Relaxed structures: Pt4PdCu4

Films of Pt4PdCu4 were cut with (100) or (110) faces. Each has the bulk's composition, and bare surfaces. Indices refer to the conventional cell of the ordered crystal (I4/mmm). The in-plane lattice was held at the bulk's, and all atoms relaxed.

Pt4PdCu4 (I4/mmm), relaxed in PBEsol:
{"group": "I4/mmm", "cell": {"a": 7.959, "c": 3.838}, "sites": [["Cu", "8i", 0, 0.3397, 0], ["Pd", "2a", 0, 0, 0], ["Pt", "8h", 0.1699, 0.1699, 0.5]]}

The (100) surface of Pt4PdCu4 (I4/mmm), 8.0 Å film, relaxed in r2SCAN:
18
Lattice="3.862 0 0 0 8.003 0 0 0 19.68" pbc="T T F"
Pt 0 2.542 6.555
Pt 0 5.461 6.555
Cu 0 0 6.72
Cu 1.931 1.277 7.806
Pd 1.931 4.001 7.794
Cu 1.931 6.726 7.806
Cu 0 0 9.168
Pt 0 2.631 9.178
Pt 0 5.372 9.178
Pt 1.931 1.37 10.502
Cu 1.931 4.001 10.512
Pt 1.931 6.633 10.502
Pd 0 0 11.886
Cu 0 2.725 11.874
Cu 0 5.278 11.874
Cu 1.931 4.001 12.96
Pt 1.931 1.46 13.125
Pt 1.931 6.543 13.125

The (100) surface of Pt4PdCu4 (I4/mmm), 8.0 Å film, relaxed in PBEsol:
18
Lattice="3.838 0 0 0 7.9594 0 0 0 19.68" pbc="T T F"
Pt 0 2.551 6.571
Pt 0 5.409 6.571
Cu 0 0 6.728
Cu 1.919 1.274 7.815
Pd 1.919 3.98 7.809
Cu 1.919 6.685 7.815
Cu 0 0 9.169
Pt 0 2.62 9.185
Pt 0 5.339 9.185
Pt 1.919 1.359 10.495
Cu 1.919 3.98 10.511
Pt 1.919 6.6 10.495
Pd 0 0 11.871
Cu 0 2.705 11.865
Cu 0 5.254 11.865
Cu 1.919 3.98 12.952
Pt 1.919 1.429 13.109
Pt 1.919 6.53 13.109

The (110) surface of Pt4PdCu4 (I4/mmm), 11.3 Å film, relaxed in r2SCAN:
18
Lattice="5.9793 0.0008 0 -1.2477 3.6549 0 0 0 22.4489" pbc="T T F"
Pt 0 0 6.461
Cu 3.618 1.235 6.573
Cu 1.114 2.421 6.573
Pt 1.815 0.62 8.382
Pd -0.624 1.827 8.433
Pt 2.917 3.036 8.382
Pt 0 0 10.339
Cu 3.521 1.202 10.315
Cu 1.211 2.454 10.315
Cu 1.835 0.626 12.134
Pt -0.624 1.827 12.11
Cu 2.897 3.029 12.134
Pd 0 0 14.016
Pt 3.54 1.209 14.067
Pt 1.191 2.447 14.067
Cu 1.737 0.593 15.876
Cu 2.994 3.063 15.876
Pt -0.624 1.827 15.988

The (110) surface of Pt4PdCu4 (I4/mmm), 11.3 Å film, relaxed in PBEsol:
18
Lattice="5.9463 0.0021 0 -1.2399 3.6322 0 0 0 22.4489" pbc="T T F"
Pt 0 0 6.496
Cu 3.585 1.224 6.59
Cu 1.121 2.411 6.59
Pt 1.804 0.616 8.399
Pd -0.62 1.816 8.439
Pt 2.902 3.019 8.399
Pt 0 0 10.337
Cu 3.505 1.196 10.321
Cu 1.202 2.438 10.321
Cu 1.821 0.622 12.128
Pt -0.62 1.816 12.112
Cu 2.885 3.013 12.128
Pd 0 0 14.01
Pt 3.522 1.202 14.049
Pt 1.184 2.432 14.049
Cu 1.741 0.594 15.859
Cu 2.965 3.04 15.859
Pt -0.62 1.816 15.952
